Crystal record: In2MnHf2S6 (C2/m)

This crystal was built from In2MnZr2S6 (C2/m) by replacing Zr by Hf.

Structure relaxed by PBEsol in the program VASP. Also run on that structure: the hybrid HSE06 (VASP) and r2SCAN (VASP). Relaxed separately: the machine-learned potential MACE-MPA-0.

Computing times, on virtual CPUs of a shared Intel Xeon server
Method | k-points | One run
PBEsol (VASP) | 6×6×5 | not given
r2SCAN (VASP) | 6×6×5 | not given
HSE06 (VASP) | 4×4×3 | not given
MACE-MPA-0 | n/a | under 1 s on 1 CPU
PBEsol+DMFT (w2dynamics) | 6×6×4 | 16 min on 8 CPUs
One run is the wall time to compute the 11-atom cell from scratch, at fixed geometry with those k-points, plus any analysis of its bands, orbitals and charges, which differs between methods. DMFT's k-points and times are for primitive cells, which can have fewer atoms, and one run covers its bands and all the iterations of its loop.

The formation energy's elemental references include antiferromagnetic fcc Mn and the S8 molecule. The spins were started parallel, and another order may lie lower.

The crystal is monoclinic (C2/m). Its primitive cell in extended XYZ format, in Å:
11
Lattice="3.1172 -5.4146 0.0017 3.1172 5.4146 0.0017 -2.0626 0 7.3609" pbc="T T T"
S 0.01 0 5.934
S 4.162 0 1.43
S 1.049 1.829 1.457
S 3.123 -1.829 5.907
S 3.123 1.829 5.907
S 1.049 -1.829 1.457
Mn 0 0 0
Hf 3.117 -1.806 0.002
Hf 3.117 1.806 0.002
In 2.086 -3.62 3.682
In 2.086 3.62 3.682

Hf has 6 S at 2.53 Å; Mn has 6 S at 2.52 to 2.56 Å; In has 6 S at 3.04 to 3.06 Å.

Property | Method and value
Band gap (eV) | PBEsol gives 0.02, HSE06 gives 0.88, r2SCAN gives 0.48
Formation energy (eV/atom) | PBEsol gives −1.039, MACE-MPA-0 gives −1.048
Spin moment per atom (μB) | PBEsol gives 0.45, HSE06 gives 0.45, r2SCAN gives 0.45
Volume per atom (Å³) | PBEsol gives 22.59, MACE-MPA-0 gives 24.51
Bulk modulus (GPa) | MACE-MPA-0 gives 30

The PBEsol gap is so narrow that the bands may be crossed or inverted. Dynamical mean-field theory (PBEsol+DMFT in w2dynamics; U = 6 eV and J = 0.76 eV on Mn d; a static U of 3 eV on S p) describes the paramagnet at 600 K. Such results depend on U and J, and a gap is typically 0.6 eV off. The paramagnet is an insulator, whose states are 22% Mn d just below the gap and 3% just above. It has a gap of about 0.9 eV and unscreened d moments of up to 4.7 μB.

At 0 K, MACE-MPA-0 finds no imaginary vibration in a supercell of 44 atoms.